Relaxed structures: InP

One point defect at a time was put into InP: In vacancy; P interstitial; F interstitial. The perfect cell has 32 atoms. Its lattice was held, and the atoms relaxed.

A neutral P interstitial in InP (F-43m), 32-atom cell, relaxed in PBE (VASP):
33
Lattice="5.9577 -5.9577 -5.9577 5.9577 5.9577 5.9577 5.9577 -5.9577 5.9577" pbc="T T T"
In 8.898 -6.121 -2.918
P 7.463 -4.427 -1.608
P 10.311 -7.625 -1.409
In 5.893 -5.763 -0.123
In 5.889 -0.212 -0.105
In 11.82 -6.121 0.004
In 8.925 -3.047 -0.023
In 11.905 -11.794 0.06
P 7.577 -7.011 1.325
P 10.51 -4.427 1.439
P 13.356 -1.485 1.443
P 13.417 -7.443 1.504
P 7.437 -1.572 1.465
P 4.464 1.209 1.514
P 10.356 1.459 1.569
P 6.523 1.552 2.379
In 11.895 -8.929 2.911
In 9.025 -5.763 3.009
In 14.799 -5.837 2.955
In 5.918 -3.002 2.984
In 11.948 -2.971 2.965
In 9.007 -0.212 3.013
P 10.313 -7.529 4.352
P 7.388 1.209 4.438
P 13.291 -4.499 4.504
P 7.463 -4.404 4.517
P 10.507 -1.572 4.547
P 16.246 -7.236 4.572
In 8.787 2.938 5.86
In 14.687 -3.081 6.13
In 9 -3.02 6.073
P 10.343 1.554 7.397
In 11.933 -2.082 8.884

A neutral F interstitial in InP (F-43m), 32-atom cell, relaxed in PBE (VASP):
{"group": "I-43m", "cell": {"a": 11.915}, "sites": [["F", "2a", 0, 0, 0], ["In", "8c", 0.1186, 0.1186, 0.1186], ["In", "24g", 0.124, 0.3735, 0.3735], ["P", "8c", 0.2475, 0.2475, 0.2475], ["P", "12d", 0, 0.25, 0.5], ["P", "12e", 0, 0, 0.2568]]}
